Relaxed structures: TiCr2

Superlattices of TiCr2 and HfCr2 were built with (001) interfaces. Each has n planes of Ti and then n of Hf, and n was varied. Each stands free: its atoms and lattice relaxed, so the two kinds of layer share one in-plane lattice. The two pure crystals are given unstrained, in the same structure.

TiCr2 (Fd-3m), relaxed in optB88-vdW (VASP):
{"group": "Fd-3m", "origin": 2, "cell": {"a": 6.82}, "sites": [["Cr", "16d", 0, 0, 0.5], ["Ti", "8a", 0.125, 0.125, 0.125]]}

TiCr2 (Fd-3m), relaxed in MS-B86bl (VASP):
{"group": "Fd-3m", "origin": 2, "cell": {"a": 6.805}, "sites": [["Cr", "16d", 0, 0, 0.5], ["Ti", "8a", 0.125, 0.125, 0.125]]}

TiCr2 (Fd-3m), relaxed in r2SCAN+rVV10 (our DFT code):
{"group": "Fd-3m", "origin": 2, "cell": {"a": 6.807}, "sites": [["Cr", "16d", 0, 0, 0.5], ["Ti", "8a", 0.125, 0.125, 0.125]]}

TiCr2 (Fd-3m), relaxed in HSE06 (our DFT code):
{"group": "Fd-3m", "origin": 2, "cell": {"a": 6.777}, "sites": [["Cr", "16d", 0, 0, 0.5], ["Ti", "8a", 0.125, 0.125, 0.125]]}

TiCr2 (Fd-3m), relaxed in HISS (our DFT code):
{"group": "Fd-3m", "origin": 2, "cell": {"a": 6.749}, "sites": [["Cr", "16d", 0, 0, 0.5], ["Ti", "8a", 0.125, 0.125, 0.125]]}

HfTiCr4 (F-43m), 1 + 1 superlattice, relaxed in r2SCAN (our DFT code):
{"group": "F-43m", "cell": {"a": 6.943}, "sites": [["Cr", "16e", 0.1252, 0.1252, 0.1252], ["Hf", "4d", 0.25, 0.25, 0.75], ["Ti", "4b", 0, 0, 0.5]]}

HfTiCr4 (F-43m), 1 + 1 superlattice, relaxed in PBEsol (our DFT code):
{"group": "F-43m", "cell": {"a": 6.897}, "sites": [["Cr", "16e", 0.1252, 0.1252, 0.1252], ["Hf", "4d", 0.25, 0.25, 0.75], ["Ti", "4b", 0, 0, 0.5]]}

HfTiCr4 (F-43m), 1 + 1 superlattice, relaxed in optB88-vdW (VASP):
{"group": "F-43m", "cell": {"a": 6.942}, "sites": [["Cr", "16e", 0.1252, 0.1252, 0.8748], ["Hf", "4c", 0.25, 0.25, 0.25], ["Ti", "4b", 0, 0, 0.5]]}

HfTiCr4 (F-43m), 1 + 1 superlattice, relaxed in MS-B86bl (VASP):
{"group": "F-43m", "cell": {"a": 6.918}, "sites": [["Cr", "16e", 0.1252, 0.1252, 0.1252], ["Hf", "4d", 0.25, 0.25, 0.75], ["Ti", "4b", 0, 0, 0.5]]}

HfTiCr4 (F-43m), 1 + 1 superlattice, relaxed in r2SCAN+rVV10 (our DFT code):
{"group": "F-43m", "cell": {"a": 6.925}, "sites": [["Cr", "16e", 0.1252, 0.1252, 0.8748], ["Hf", "4c", 0.25, 0.25, 0.25], ["Ti", "4b", 0, 0, 0.5]]}

HfTiCr4 (F-43m), 1 + 1 superlattice, relaxed in HSE06 (our DFT code):
{"group": "F-43m", "cell": {"a": 6.907}, "sites": [["Cr", "16e", 0.1252, 0.1252, 0.8748], ["Hf", "4c", 0.25, 0.25, 0.25], ["Ti", "4b", 0, 0, 0.5]]}

HfTiCr4 (F-43m), 1 + 1 superlattice, relaxed in HISS (our DFT code):
{"group": "F-43m", "cell": {"a": 6.882}, "sites": [["Cr", "16e", 0.1252, 0.1252, 0.1252], ["Hf", "4d", 0.25, 0.25, 0.75], ["Ti", "4b", 0, 0, 0.5]]}

HfTiCr4 (Pmma), 2 + 2 superlattice, relaxed in PBEsol (our DFT code):
{"group": "Pmma", "cell": {"a": 4.88, "b": 4.872, "c": 6.896}, "sites": [["Cr", "2a", 0, 0, 0], ["Cr", "2d", 0, 0.5, 0.5], ["Cr", "4k", 0.25, 0.2532, 0.245], ["Hf", "2e", 0.25, 0, 0.6285], ["Ti", "2f", 0.25, 0.5, 0.8788]]}

HfTiCr4 (Pmma), 2 + 2 superlattice, relaxed in MS-B86bl (VASP):
{"group": "Pmma", "cell": {"a": 4.896, "b": 4.887, "c": 6.918}, "sites": [["Cr", "2a", 0, 0, 0], ["Cr", "2d", 0, 0.5, 0.5], ["Cr", "4k", 0.25, 0.2528, 0.2452], ["Hf", "2e", 0.25, 0, 0.6283], ["Ti", "2f", 0.25, 0.5, 0.8789]]}

HfTiCr4 (Pmma), 2 + 2 superlattice, relaxed in r2SCAN+rVV10 (our DFT code):
{"group": "Pmma", "cell": {"a": 4.9, "b": 4.892, "c": 6.924}, "sites": [["Cr", "2a", 0, 0, 0], ["Cr", "2d", 0, 0.5, 0.5], ["Cr", "4k", 0.25, 0.2531, 0.2451], ["Hf", "2e", 0.25, 0, 0.6284], ["Ti", "2f", 0.25, 0.5, 0.8786]]}

HfTiCr4 (Pmma), 2 + 2 superlattice, relaxed in HSE06 (our DFT code):
{"group": "Pmma", "cell": {"a": 4.884, "b": 4.875, "c": 6.917}, "sites": [["Cr", "2a", 0, 0, 0], ["Cr", "2d", 0, 0.5, 0.5], ["Cr", "4k", 0.25, 0.2532, 0.2444], ["Hf", "2e", 0.25, 0, 0.6286], ["Ti", "2f", 0.25, 0.5, 0.8789]]}

HfCr2 (Fd-3m), relaxed in r2SCAN (our DFT code):
{"group": "Fd-3m", "origin": 2, "cell": {"a": 7.054}, "sites": [["Cr", "16d", 0, 0, 0.5], ["Hf", "8a", 0.125, 0.125, 0.125]]}

HfCr2 (Fd-3m), relaxed in PBEsol (our DFT code):
{"group": "Fd-3m", "origin": 2, "cell": {"a": 7.006}, "sites": [["Cr", "16d", 0, 0, 0.5], ["Hf", "8a", 0.125, 0.125, 0.125]]}

HfCr2 (Fd-3m), relaxed in optB88-vdW (VASP):
{"group": "Fd-3m", "origin": 2, "cell": {"a": 7.054}, "sites": [["Cr", "16d", 0, 0, 0.5], ["Hf", "8a", 0.125, 0.125, 0.125]]}

HfCr2 (Fd-3m), relaxed in MS-B86bl (VASP):
{"group": "Fd-3m", "origin": 2, "cell": {"a": 7.021}, "sites": [["Cr", "16d", 0, 0, 0.5], ["Hf", "8a", 0.125, 0.125, 0.125]]}

HfCr2 (Fd-3m), relaxed in r2SCAN+rVV10 (our DFT code):
{"group": "Fd-3m", "origin": 2, "cell": {"a": 7.034}, "sites": [["Cr", "16d", 0, 0, 0.5], ["Hf", "8a", 0.125, 0.125, 0.125]]}

HfCr2 (Fd-3m), relaxed in HSE06 (our DFT code):
{"group": "Fd-3m", "origin": 2, "cell": {"a": 7.028}, "sites": [["Cr", "16d", 0, 0, 0.5], ["Hf", "8a", 0.125, 0.125, 0.125]]}

HfCr2 (Fd-3m), relaxed in HISS (our DFT code):
{"group": "Fd-3m", "origin": 2, "cell": {"a": 7.005}, "sites": [["Cr", "16d", 0, 0, 0.5], ["Hf", "8a", 0.125, 0.125, 0.125]]}
